Relaxed structures: PbTe

In PbTe, one Pb atom in 16 was replaced by Ru, Pd or Ta. All runs used one cell of 32 atoms, in which the atoms and the lattice relaxed.

PbTe (Fm-3m), relaxed in AM05 (SIESTA):
{"group": "Fm-3m", "cell": {"a": 6.501}, "sites": [["Pb", "4a", 0, 0, 0], ["Te", "4b", 0, 0, 0.5]]}

Ru substituting for Pb in PbTe (Fm-3m), 1 in 16, relaxed in r2SCAN (VASP):
{"group": "R3m", "cell": {"a": 18.33, "c": 11.293}, "sites": [["Pb", "9b", 0.0185, 0.5093, 0.9728], ["Pb", "9b", 0.0817, 0.1635, 0.6724], ["Pb", "9b", 0.1671, 0.0836, 0.3337], ["Pb", "18c", 0.086, 0.4174, 0.662], ["Ru", "3a", 0, 0, 0.0035], ["Te", "3a", 0, 0, 0.5026], ["Te", "9b", 0.0743, 0.1486, 0.1545], ["Te", "9b", 0.137, 0.0685, 0.8666], ["Te", "9b", 0.1667, 0.3333, 0.8356], ["Te", "18c", 0.0833, 0.4156, 0.1693]]}

Ru substituting for Pb in PbTe (Fm-3m), 1 in 16, relaxed in PBEsol (Quantum ESPRESSO):
{"group": "R3m", "cell": {"a": 18.084, "c": 11.075}, "sites": [["Pb", "9b", 0.0223, 0.5112, 0.9755], ["Pb", "9b", 0.0817, 0.1633, 0.6717], ["Pb", "9b", 0.168, 0.084, 0.3345], ["Pb", "18c", 0.0851, 0.4175, 0.6632], ["Ru", "3a", 0, 0, 0.0072], ["Te", "3a", 0, 0, 0.5008], ["Te", "9b", 0.073, 0.146, 0.1504], ["Te", "9b", 0.1369, 0.0684, 0.8667], ["Te", "9b", 0.1667, 0.3335, 0.834], ["Te", "18c", 0.0839, 0.4156, 0.1691]]}

Ru substituting for Pb in PbTe (Fm-3m), 1 in 16, relaxed in AM05 (SIESTA):
{"group": "R3m", "cell": {"a": 18.253, "c": 11.208}, "sites": [["Pb", "9b", 0.0214, 0.5107, 0.9724], ["Pb", "9b", 0.0816, 0.1632, 0.6722], ["Pb", "9b", 0.1678, 0.0839, 0.3343], ["Pb", "18c", 0.0856, 0.4176, 0.6631], ["Ru", "3a", 0, 0, 0.007], ["Te", "3a", 0, 0, 0.5014], ["Te", "9b", 0, 0.5, 0.502], ["Te", "9b", 0.0727, 0.1454, 0.151], ["Te", "9b", 0.1364, 0.0682, 0.8679], ["Te", "18c", 0.0835, 0.4159, 0.1691]]}

Pd substituting for Pb in PbTe (Fm-3m), 1 in 16, spin-polarized, relaxed in r2SCAN (VASP):
{"group": "Im-3m", "cell": {"a": 12.96}, "sites": [["Pb", "6b", 0, 0, 0.5], ["Pb", "24h", 0, 0.2489, 0.2489], ["Pd", "2a", 0, 0, 0], ["Te", "8c", 0.25, 0.25, 0.25], ["Te", "12d", 0, 0.25, 0.5], ["Te", "12e", 0, 0, 0.2277]]}

Pd substituting for Pb in PbTe (Fm-3m), 1 in 16, spin-polarized, relaxed in PBEsol (Quantum ESPRESSO):
{"group": "Im-3m", "cell": {"a": 12.759}, "sites": [["Pb", "6b", 0, 0, 0.5], ["Pb", "24h", 0, 0.2492, 0.2492], ["Pd", "2a", 0, 0, 0], ["Te", "8c", 0.25, 0.25, 0.25], ["Te", "12d", 0, 0.25, 0.5], ["Te", "12e", 0, 0, 0.2254]]}

Pd substituting for Pb in PbTe (Fm-3m), 1 in 16, spin-polarized, relaxed in AM05 (SIESTA):
{"group": "Im-3m", "cell": {"a": 12.885}, "sites": [["Pb", "6b", 0, 0, 0.5], ["Pb", "24h", 0, 0.249, 0.249], ["Pd", "2a", 0, 0, 0], ["Te", "8c", 0.25, 0.25, 0.25], ["Te", "12d", 0, 0.25, 0.5], ["Te", "12e", 0, 0, 0.2246]]}

Ta substituting for Pb in PbTe (Fm-3m), 1 in 16, spin-polarized, relaxed in r2SCAN (VASP):
{"group": "Im-3m", "cell": {"a": 12.988}, "sites": [["Pb", "6b", 0, 0, 0.5], ["Pb", "24h", 0, 0.249, 0.249], ["Ta", "2a", 0, 0, 0], ["Te", "8c", 0.25, 0.25, 0.25], ["Te", "12d", 0, 0.25, 0.5], ["Te", "12e", 0, 0, 0.228]]}

Ta substituting for Pb in PbTe (Fm-3m), 1 in 16, spin-polarized, relaxed in PBEsol (Quantum ESPRESSO) (doubtful):
{"group": "Im-3m", "cell": {"a": 12.794}, "sites": [["Pb", "6b", 0, 0, 0.5], ["Pb", "24h", 0, 0.2496, 0.2496], ["Ta", "2a", 0, 0, 0], ["Te", "8c", 0.25, 0.25, 0.25], ["Te", "12d", 0, 0.25, 0.5], ["Te", "12e", 0, 0, 0.2246]]}

Ta substituting for Pb in PbTe (Fm-3m), 1 in 16, spin-polarized, relaxed in AM05 (SIESTA) (doubtful):
{"group": "Im-3m", "cell": {"a": 12.918}, "sites": [["Pb", "6b", 0, 0, 0.5], ["Pb", "24h", 0, 0.2494, 0.2494], ["Ta", "2a", 0, 0, 0], ["Te", "8c", 0.25, 0.25, 0.25], ["Te", "12d", 0, 0.25, 0.5], ["Te", "12e", 0, 0, 0.2235]]}
